Relaxed structures: HfTaSSe3

One point defect at a time was put into HfTaSSe3: Hf vacancy; S interstitial; Ta interstitial. The perfect cell has 24 atoms. Its lattice was held, and the atoms relaxed.

A neutral Hf vacancy in HfTaSSe3 (P3m1), 24-atom cell, relaxed in r2SCAN+D3(BJ):
{"group": "P3m1", "cell": {"a": 7.181, "c": 12.272}, "sites": [["Hf", "3d", 0.5003, 0.0006, 0.5007], ["S", "1b", "1/3", "2/3", 0.8789], ["S", "3d", 0.333, 0.1665, 0.8786], ["Se", "1b", "1/3", "2/3", 0.3674], ["Se", "1c", "2/3", "1/3", 0.1241], ["Se", "1c", "2/3", "1/3", 0.6347], ["Se", "3d", 0.1666, 0.3332, 0.1235], ["Se", "3d", 0.169, 0.3379, 0.6334], ["Se", "3d", 0.3308, 0.1654, 0.371], ["Ta", "1a", 0, 0, 0.9926], ["Ta", "3d", 0.5003, 0.0005, 0.9924]]}

A neutral Hf vacancy in HfTaSSe3 (P3m1), 24-atom cell, relaxed in rVV10:
{"group": "P3m1", "cell": {"a": 7.271, "c": 12.293}, "sites": [["Hf", "3d", 0.5002, 0.0003, 0.5015], ["S", "1b", "1/3", "2/3", 0.8769], ["S", "3d", 0.3328, 0.1664, 0.8765], ["Se", "1b", "1/3", "2/3", 0.3658], ["Se", "1c", "2/3", "1/3", 0.1264], ["Se", "1c", "2/3", "1/3", 0.6375], ["Se", "3d", 0.1666, 0.3332, 0.1255], ["Se", "3d", 0.1667, 0.3333, 0.6348], ["Se", "3d", 0.3294, 0.1647, 0.3695], ["Ta", "1a", 0, 0, 0.9919], ["Ta", "3d", 0.5004, 0.0008, 0.9916]]}

A neutral S interstitial in HfTaSSe3 (P3m1), 24-atom cell, relaxed in r2SCAN+D3(BJ):
25
Lattice="7.1807 0 0 -3.5904 6.2187 0 0 0 12.2716" pbc="T T T"
Ta -3.365 6.013 0.098
Ta -0.225 6.013 0.098
Se 1.795 4.871 1.419
Se -0.026 1.896 1.593
Se 3.616 1.896 1.593
Se -1.795 4.954 1.866
Se 1.795 1.219 4.49
Se 5.386 1.199 4.464
Se 0.036 4.346 4.469
Se 3.554 4.346 4.469
Hf -1.795 3.301 6.011
Hf 0 0.185 6.104
Hf 3.59 0.185 6.104
Hf 1.795 3.299 6.112
Se -0.034 2.292 7.664
Se 3.624 2.292 7.664
Se -1.795 5.347 7.705
Se 1.795 5.378 7.75
S 0.763 1.002 10.389
S 2.827 1.002 10.389
S 0.066 3.973 10.981
S 3.524 3.973 10.981
S 5.386 0.941 11.154
Ta 1.795 2.516 12.174
Ta -1.795 3.225 12.264

A neutral S interstitial in HfTaSSe3 (P3m1), 24-atom cell, relaxed in rVV10:
25
Lattice="7.2714 0 0 -3.6357 6.2972 0 0 0 12.2927" pbc="T T T"
Ta -3.404 6.088 0.097
Ta -0.232 6.088 0.097
Se 1.818 4.935 1.443
Se -0.024 1.919 1.62
Se 3.659 1.919 1.62
Se -1.818 5.011 1.889
Se 5.454 1.21 4.445
Se 1.818 1.234 4.479
Se 0.049 4.404 4.453
Se 3.587 4.404 4.453
Hf -1.818 3.335 6.002
Hf 0.005 0.184 6.124
Hf 3.631 0.184 6.124
Hf 1.818 3.342 6.14
Se -0.046 2.329 7.702
Se 3.682 2.329 7.702
Se -1.818 5.41 7.748
Se 1.818 5.445 7.804
S 0.77 1.011 10.383
S 2.865 1.011 10.383
S 0.07 4.026 10.975
S 3.566 4.026 10.975
S 5.454 0.955 11.161
Ta 1.818 2.547 12.192
Ta -1.818 3.271 12.264

A neutral Ta interstitial in HfTaSSe3 (P3m1), 24-atom cell, relaxed in r2SCAN+D3(BJ):
{"group": "P3m1", "cell": {"a": 7.181, "c": 12.272}, "sites": [["Hf", "1c", "2/3", "1/3", 0.499], ["Hf", "3d", 0.1631, 0.3262, 0.5032], ["S", "1a", 0, 0, 0.9111], ["S", "3d", 0.5048, 0.0096, 0.8742], ["Se", "1a", 0, 0, 0.3672], ["Se", "1b", "1/3", "2/3", 0.1411], ["Se", "1b", "1/3", "2/3", 0.6293], ["Se", "3d", 0.0059, 0.5029, 0.3638], ["Se", "3d", 0.319, 0.1595, 0.1221], ["Se", "3d", 0.3354, 0.1677, 0.6342], ["Ta", "1c", "2/3", "1/3", 0.0026], ["Ta", "1c", "2/3", "1/3", 0.2309], ["Ta", "3d", 0.1943, 0.3886, 0.9907]]}

A neutral Ta interstitial in HfTaSSe3 (P3m1), 24-atom cell, relaxed in rVV10:
{"group": "P3m1", "cell": {"a": 7.271, "c": 12.293}, "sites": [["Hf", "1c", "2/3", "1/3", 0.5001], ["Hf", "3d", 0.1626, 0.3252, 0.5064], ["S", "1a", 0, 0, 0.9063], ["S", "3d", 0.5049, 0.0097, 0.87], ["Se", "1a", 0, 0, 0.3674], ["Se", "1b", "1/3", "2/3", 0.1401], ["Se", "1b", "1/3", "2/3", 0.634], ["Se", "3d", 0.008, 0.504, 0.3641], ["Se", "3d", 0.3177, 0.1589, 0.1216], ["Se", "3d", 0.3361, 0.168, 0.6391], ["Ta", "1c", "2/3", "1/3", 0.0004], ["Ta", "1c", "2/3", "1/3", 0.2328], ["Ta", "3d", 0.1937, 0.3875, 0.9873]]}
